Relaxed structures: Al3As2Sb

In Al3As2Sb, every Sb atom was replaced by P or Bi. Each began in the structure of Al3As2Sb, and the atoms and the lattice relaxed within its symmetry.

Al3As2Bi (P3m1), relaxed in PBE (VASP):
{"group": "P3m1", "cell": {"a": 4.209, "c": 10.366}, "sites": [["Al", "1a", 0, 0, 0.6858], ["Al", "1b", "1/3", "2/3", 0.9997], ["Al", "1c", "2/3", "1/3", 0.3126], ["As", "1b", "1/3", "2/3", 0.7591], ["As", "1c", "2/3", "1/3", 0.0729], ["Bi", "1a", 0, 0, 0.4198]]}

Al3As2Bi (P3m1), relaxed in LDA (GPAW):
{"group": "P3m1", "cell": {"a": 4.131, "c": 10.167}, "sites": [["Al", "1a", 0, 0, 0.6855], ["Al", "1b", "1/3", "2/3", 0.9997], ["Al", "1c", "2/3", "1/3", 0.313], ["As", "1b", "1/3", "2/3", 0.7587], ["As", "1c", "2/3", "1/3", 0.0727], ["Bi", "1a", 0, 0, 0.4203]]}

Al3As2Bi (P3m1), held on the lattice of Al3As2Sb, relaxed in PBE (VASP):
{"group": "P3m1", "cell": {"a": 4.171, "c": 10.237}, "sites": [["Al", "1a", 0, 0, 0.6862], ["Al", "1b", "1/3", "2/3", 0.9999], ["Al", "1c", "2/3", "1/3", 0.3125], ["As", "1b", "1/3", "2/3", 0.7587], ["As", "1c", "2/3", "1/3", 0.0723], ["Bi", "1a", 0, 0, 0.4203]]}

Al3As2Bi (P3m1), held on the lattice of Al3As2Sb, relaxed in LDA (GPAW):
{"group": "P3m1", "cell": {"a": 4.093, "c": 10.047}, "sites": [["Al", "1a", 0, 0, 0.6857], ["Al", "1b", "1/3", "2/3", 0], ["Al", "1c", "2/3", "1/3", 0.313], ["As", "1b", "1/3", "2/3", 0.7584], ["As", "1c", "2/3", "1/3", 0.0722], ["Bi", "1a", 0, 0, 0.4207]]}
